AuIn4 (I4/mmm)

AuIn4 was built from CuIn4 (Fmmm; itself made from In by substitution) by replacing Cu by Au.

Method
The DFT code relaxed the cell in PBE, with the DFT code's soft PAW datasets, plane waves to 420 eV, Gaussian smearing of 0.1 eV. A copy was also relaxed with the machine-learned potential PET-OMat-S and r2SCAN.

Computing times, on virtual CPUs of a shared Intel Xeon (Granite Rapids) server
Method | k-points | One run
PBE | 11×11×11 | 3.2 min on 1 CPU
r2SCAN | 11×11×11 | 90 s on 2 CPUs
PET-OMat-S | n/a | under 1 s on 1 CPU
One run is the wall time to compute the 5-atom cell from scratch, at fixed geometry with those k-points, plus any analysis of its bands, orbitals and charges, which differs between methods.

The density of states is a broadened average over interpolated bands, and can be 20% or more from the value at the Fermi level itself. PBE: This metal's shear constants change too much with the k-mesh or smearing to give.

Structure
The crystal is tetragonal, I4/mmm (No. 139), with a = 3.449 Å, c = 21.131 Å. Its sites are Au 2a (0, 0, 0); In 4e (0, 0, 0.4167), 4e (0, 0, 0.1945).

Properties
Property | PBE | PET-OMat-S | r2SCAN
Formation energy (eV/atom) | −0.059 | −0.062 | −0.060
Volume per atom (Å³) | 25.14 | 25.35 | 23.98
Bulk modulus (GPa) | 40 | n/a | n/a
Density of states at E_F (states/eV per atom) | 0.41 | n/a | 0.37
Highest phonon at Γ (cm⁻¹) | 110 | 100 | n/a

It has no band gap in PBE, and the states at the Fermi level are mainly In p and In s.

Stability
At 0 K, PBE finds no imaginary vibration at the zone centre, though PET-OMat-S finds almost no stiffness against one strain.